Relaxed structures: Cs4TiGeCl12

In Cs4TiGeCl12, every Ti atom was replaced by Zr, Sn or Hf. Each began in the structure of Cs4TiGeCl12, and the atoms and the lattice relaxed within its symmetry.

Cs4TiGeCl12 (R-3m), relaxed in PBEsol:
{"group": "R-3m", "cell": {"a": 7.218, "c": 35.317}, "sites": [["Cl", "18h", 0.0276, 0.5138, 0.1284], ["Cl", "18h", 0.0315, 0.5157, 0.6288], ["Cs", "6c", 0, 0, 0.1251], ["Cs", "6c", 0, 0, 0.3751], ["Ge", "3a", 0, 0, 0], ["Ti", "3b", 0, 0, 0.5]]}

Cs4TiGeCl12 (R-3m), relaxed in r2SCAN:
{"group": "R-3m", "cell": {"a": 7.313, "c": 35.797}, "sites": [["Cl", "18h", 0.0296, 0.5148, 0.1287], ["Cl", "18h", 0.0347, 0.5174, 0.6293], ["Cs", "6c", 0, 0, 0.125], ["Cs", "6c", 0, 0, 0.375], ["Ge", "3a", 0, 0, 0], ["Ti", "3b", 0, 0, 0.5]]}

Cs4HfGeCl12 (R-3m), relaxed in r2SCAN:
{"group": "R-3m", "cell": {"a": 7.369, "c": 36.024}, "sites": [["Cl", "18h", 0.019, 0.5095, 0.1272], ["Cl", "18h", 0.0369, 0.5185, 0.6295], ["Cs", "6c", 0, 0, 0.1242], ["Cs", "6c", 0, 0, 0.3742], ["Ge", "3a", 0, 0, 0], ["Hf", "3b", 0, 0, 0.5]]}
